Relaxed structures: Cs6Au4BrCl

In Cs6Au4BrCl, every Cs atom was replaced by K or Rb. Each began in the structure of Cs6Au4BrCl, and the atoms and the lattice relaxed within its symmetry.

Cs6Au4BrCl (I4/mmm), relaxed in PBEsol+D3(BJ) (VASP):
{"group": "I4/mmm", "cell": {"a": 5.715, "c": 24.511}, "sites": [["Au", "4e", 0, 0, 0.1683], ["Au", "4e", 0, 0, 0.3316], ["Br", "2a", 0, 0, 0], ["Cl", "2b", 0, 0, 0.5], ["Cs", "4d", 0, 0.5, 0.25], ["Cs", "8g", 0, 0.5, 0.0822]]}

Cs6Au4BrCl (I4/mmm), relaxed in BEEF-vdW (VASP):
{"group": "I4/mmm", "cell": {"a": 6.276, "c": 26.859}, "sites": [["Au", "4e", 0, 0, 0.1663], ["Au", "4e", 0, 0, 0.3338], ["Br", "2a", 0, 0, 0], ["Cl", "2b", 0, 0, 0.5], ["Cs", "4d", 0, 0.5, 0.25], ["Cs", "8g", 0, 0.5, 0.0803]]}

Cs6Au4BrCl (I4/mmm), relaxed in r2SCAN+SOC (our DFT code):
{"group": "I4/mmm", "cell": {"a": 6.007, "c": 25.75}, "sites": [["Au", "4e", 0, 0, 0.1673], ["Au", "4e", 0, 0, 0.3326], ["Br", "2a", 0, 0, 0], ["Cl", "2b", 0, 0, 0.5], ["Cs", "4d", 0, 0.5, 0.25], ["Cs", "8g", 0, 0.5, 0.0814]]}

Cs6Au4BrCl (I4/mmm), relaxed in HSE06 (our DFT code):
{"group": "I4/mmm", "cell": {"a": 6.123, "c": 26.268}, "sites": [["Au", "4e", 0, 0, 0.1663], ["Au", "4e", 0, 0, 0.3336], ["Br", "2a", 0, 0, 0], ["Cl", "2b", 0, 0, 0.5], ["Cs", "4d", 0, 0.5, 0.25], ["Cs", "8g", 0, 0.5, 0.0801]]}

Cs6Au4BrCl (I4/mmm), relaxed in vdW-DF-C09 (SIESTA):
{"group": "I4/mmm", "cell": {"a": 5.799, "c": 24.827}, "sites": [["Au", "4e", 0, 0, 0.1681], ["Au", "4e", 0, 0, 0.3316], ["Br", "2a", 0, 0, 0], ["Cl", "2b", 0, 0, 0.5], ["Cs", "4d", 0, 0.5, 0.25], ["Cs", "8g", 0, 0.5, 0.0819]]}

K6Au4BrCl (I4/mmm), relaxed in PBEsol (our DFT code):
{"group": "I4/mmm", "cell": {"a": 5.433, "c": 23.483}, "sites": [["Au", "4e", 0, 0, 0.1679], ["Au", "4e", 0, 0, 0.332], ["Br", "2a", 0, 0, 0], ["Cl", "2b", 0, 0, 0.5], ["K", "4d", 0, 0.5, 0.25], ["K", "8g", 0, 0.5, 0.0802]]}

K6Au4BrCl (I4/mmm), relaxed in BEEF-vdW (VASP):
{"group": "I4/mmm", "cell": {"a": 5.716, "c": 24.578}, "sites": [["Au", "4e", 0, 0, 0.1664], ["Au", "4e", 0, 0, 0.3338], ["Br", "2a", 0, 0, 0], ["Cl", "2b", 0, 0, 0.5], ["K", "4d", 0, 0.5, 0.25], ["K", "8g", 0, 0.5, 0.0794]]}

K6Au4BrCl (I4/mmm), relaxed in r2SCAN+SOC (our DFT code):
{"group": "I4/mmm", "cell": {"a": 5.498, "c": 23.741}, "sites": [["Au", "4e", 0, 0, 0.168], ["Au", "4e", 0, 0, 0.3322], ["Br", "2a", 0, 0, 0], ["Cl", "2b", 0, 0, 0.5], ["K", "4d", 0, 0.5, 0.25], ["K", "8g", 0, 0.5, 0.0802]]}

K6Au4BrCl (I4/mmm), relaxed in HSE06 (our DFT code):
{"group": "I4/mmm", "cell": {"a": 5.61, "c": 24.202}, "sites": [["Au", "4e", 0, 0, 0.1669], ["Au", "4e", 0, 0, 0.3331], ["Br", "2a", 0, 0, 0], ["Cl", "2b", 0, 0, 0.5], ["K", "4d", 0, 0.5, 0.25], ["K", "8g", 0, 0.5, 0.0793]]}

K6Au4BrCl (I4/mmm), relaxed in vdW-DF-C09 (SIESTA):
{"group": "I4/mmm", "cell": {"a": 5.391, "c": 23.272}, "sites": [["Au", "4e", 0, 0, 0.1679], ["Au", "4e", 0, 0, 0.3321], ["Br", "2a", 0, 0, 0], ["Cl", "2b", 0, 0, 0.5], ["K", "4d", 0, 0.5, 0.25], ["K", "8g", 0, 0.5, 0.08]]}

Rb6Au4BrCl (I4/mmm), relaxed in PBEsol (our DFT code):
{"group": "I4/mmm", "cell": {"a": 5.652, "c": 24.342}, "sites": [["Au", "4e", 0, 0, 0.1675], ["Au", "4e", 0, 0, 0.3323], ["Br", "2a", 0, 0, 0], ["Cl", "2b", 0, 0, 0.5], ["Rb", "4d", 0, 0.5, 0.25], ["Rb", "8g", 0, 0.5, 0.0806]]}

Rb6Au4BrCl (I4/mmm), relaxed in PBEsol+D3(BJ) (VASP):
{"group": "I4/mmm", "cell": {"a": 5.484, "c": 23.72}, "sites": [["Au", "4e", 0, 0, 0.1676], ["Au", "4e", 0, 0, 0.3323], ["Br", "2a", 0, 0, 0], ["Cl", "2b", 0, 0, 0.5], ["Rb", "4d", 0, 0.5, 0.25], ["Rb", "8g", 0, 0.5, 0.0807]]}

Rb6Au4BrCl (I4/mmm), relaxed in BEEF-vdW (VASP):
{"group": "I4/mmm", "cell": {"a": 5.985, "c": 25.666}, "sites": [["Au", "4e", 0, 0, 0.1661], ["Au", "4e", 0, 0, 0.334], ["Br", "2a", 0, 0, 0], ["Cl", "2b", 0, 0, 0.5], ["Rb", "4d", 0, 0.5, 0.25], ["Rb", "8g", 0, 0.5, 0.0795]]}

Rb6Au4BrCl (I4/mmm), relaxed in r2SCAN+SOC (our DFT code):
{"group": "I4/mmm", "cell": {"a": 5.739, "c": 24.709}, "sites": [["Au", "4e", 0, 0, 0.1673], ["Au", "4e", 0, 0, 0.3327], ["Br", "2a", 0, 0, 0], ["Cl", "2b", 0, 0, 0.5], ["Rb", "4d", 0, 0.5, 0.25], ["Rb", "8g", 0, 0.5, 0.0804]]}

Rb6Au4BrCl (I4/mmm), relaxed in HSE06 (our DFT code):
{"group": "I4/mmm", "cell": {"a": 5.854, "c": 25.189}, "sites": [["Au", "4e", 0, 0, 0.1664], ["Au", "4e", 0, 0, 0.3336], ["Br", "2a", 0, 0, 0], ["Cl", "2b", 0, 0, 0.5], ["Rb", "4d", 0, 0.5, 0.25], ["Rb", "8g", 0, 0.5, 0.0794]]}

Rb6Au4BrCl (I4/mmm), relaxed in vdW-DF-C09 (SIESTA):
{"group": "I4/mmm", "cell": {"a": 5.594, "c": 24.066}, "sites": [["Au", "4e", 0, 0, 0.1675], ["Au", "4e", 0, 0, 0.3322], ["Br", "2a", 0, 0, 0], ["Cl", "2b", 0, 0, 0.5], ["Rb", "4d", 0, 0.5, 0.25], ["Rb", "8g", 0, 0.5, 0.0806]]}

Rb6Au4BrCl (I4/mmm), held on the lattice of Cs6Au4BrCl, relaxed in r2SCAN (our DFT code):
{"group": "I4/mmm", "cell": {"a": 6.014, "c": 25.764}, "sites": [["Au", "4e", 0, 0, 0.1671], ["Au", "4e", 0, 0, 0.3328], ["Br", "2a", 0, 0, 0], ["Cl", "2b", 0, 0, 0.5], ["Rb", "4d", 0, 0.5, 0.25], ["Rb", "8g", 0, 0.5, 0.0804]]}

Rb6Au4BrCl (I4/mmm), held on the lattice of Cs6Au4BrCl, relaxed in PBEsol (our DFT code):
{"group": "I4/mmm", "cell": {"a": 5.875, "c": 25.165}, "sites": [["Au", "4e", 0, 0, 0.1674], ["Au", "4e", 0, 0, 0.3321], ["Br", "2a", 0, 0, 0], ["Cl", "2b", 0, 0, 0.5], ["Rb", "4d", 0, 0.5, 0.25], ["Rb", "8g", 0, 0.5, 0.0806]]}

Rb6Au4BrCl (I4/mmm), held on the lattice of Cs6Au4BrCl, relaxed in BEEF-vdW (VASP):
{"group": "I4/mmm", "cell": {"a": 6.276, "c": 26.861}, "sites": [["Au", "4e", 0, 0, 0.1661], ["Au", "4e", 0, 0, 0.3342], ["Br", "2a", 0, 0, 0], ["Cl", "2b", 0, 0, 0.5], ["Rb", "4d", 0, 0.5, 0.25], ["Rb", "8g", 0, 0.5, 0.0797]]}

Rb6Au4BrCl (I4/mmm), held on the lattice of Cs6Au4BrCl, relaxed in r2SCAN+SOC (our DFT code):
{"group": "I4/mmm", "cell": {"a": 6.007, "c": 25.749}, "sites": [["Au", "4e", 0, 0, 0.1672], ["Au", "4e", 0, 0, 0.3326], ["Br", "2a", 0, 0, 0], ["Cl", "2b", 0, 0, 0.5], ["Rb", "4d", 0, 0.5, 0.25], ["Rb", "8g", 0, 0.5, 0.0804]]}

Rb6Au4BrCl (I4/mmm), held on the lattice of Cs6Au4BrCl, relaxed in HSE06 (our DFT code):
{"group": "I4/mmm", "cell": {"a": 6.123, "c": 26.269}, "sites": [["Au", "4e", 0, 0, 0.1662], ["Au", "4e", 0, 0, 0.3337], ["Br", "2a", 0, 0, 0], ["Cl", "2b", 0, 0, 0.5], ["Rb", "4d", 0, 0.5, 0.25], ["Rb", "8g", 0, 0.5, 0.0794]]}

Rb6Au4BrCl (I4/mmm), held on the lattice of Cs6Au4BrCl, relaxed in vdW-DF-C09 (SIESTA):
{"group": "I4/mmm", "cell": {"a": 5.799, "c": 24.824}, "sites": [["Au", "4e", 0, 0, 0.1672], ["Au", "4e", 0, 0, 0.3323], ["Br", "2a", 0, 0, 0], ["Cl", "2b", 0, 0, 0.5], ["Rb", "4d", 0, 0.5, 0.25], ["Rb", "8g", 0, 0.5, 0.0803]]}
